Trigonal CuSnSi2O6 from first principles

This crystal was derived from MgSnSi2O6 (R3; itself made from MgSiO3 by substitution) by rearranging the Mg and Sn atoms into a pattern of space group R3, then replacing Mg by Cu.

Method
Structure relaxed by r2SCAN+rVV10 in the program VASP. Relaxed separately: rev-vdW-DF2 (VASP).

Computing times, on virtual CPUs of a shared AMD EPYC server
Method | k-points | One run
r2SCAN+rVV10 (VASP) | 7×7×7 | 8.3 min on 16 CPUs
rev-vdW-DF2 (VASP) | 7×7×7 | 3.2 min on 16 CPUs
One run is the wall time to compute the 20-atom cell from scratch, at fixed geometry with those k-points, plus any analysis of its bands, orbitals and charges, which differs between methods.

The density of states is a broadened average over interpolated bands, and can be 20% or more from the value at the Fermi level itself.

Structure
data_CuSnSi2O6
_symmetry_space_group_name_H-M 'R-3'
_symmetry_Int_Tables_number 148
_cell_length_a 4.758
_cell_length_b 4.758
_cell_length_c 31.939
_cell_angle_alpha 90
_cell_angle_beta 90
_cell_angle_gamma 120
loop_
_atom_site_label
_atom_site_fract_x
_atom_site_fract_y
_atom_site_fract_z
O1 0.0041 0.3835 0.0308
O2 0.3338 0.0423 0.1971
Cu1 0 0 0.0534
Sn1 0 0 0.4312
Si1 0 0 0.1669
Si2 0 0 0.3316

Properties
Property | Method and value
Formation energy (eV/atom) | r2SCAN+rVV10 gives −2.109, rev-vdW-DF2 gives −2.039
Volume per atom (Å³) | r2SCAN+rVV10 gives 10.43, rev-vdW-DF2 gives 10.75
Density of states within 0.4 eV of E_F (states/eV per atom) | r2SCAN+rVV10 gives 0.24, rev-vdW-DF2 gives 0.34

It has no band gap in r2SCAN+rVV10, and the states at the Fermi level are mainly Cu d, O p and Sn s.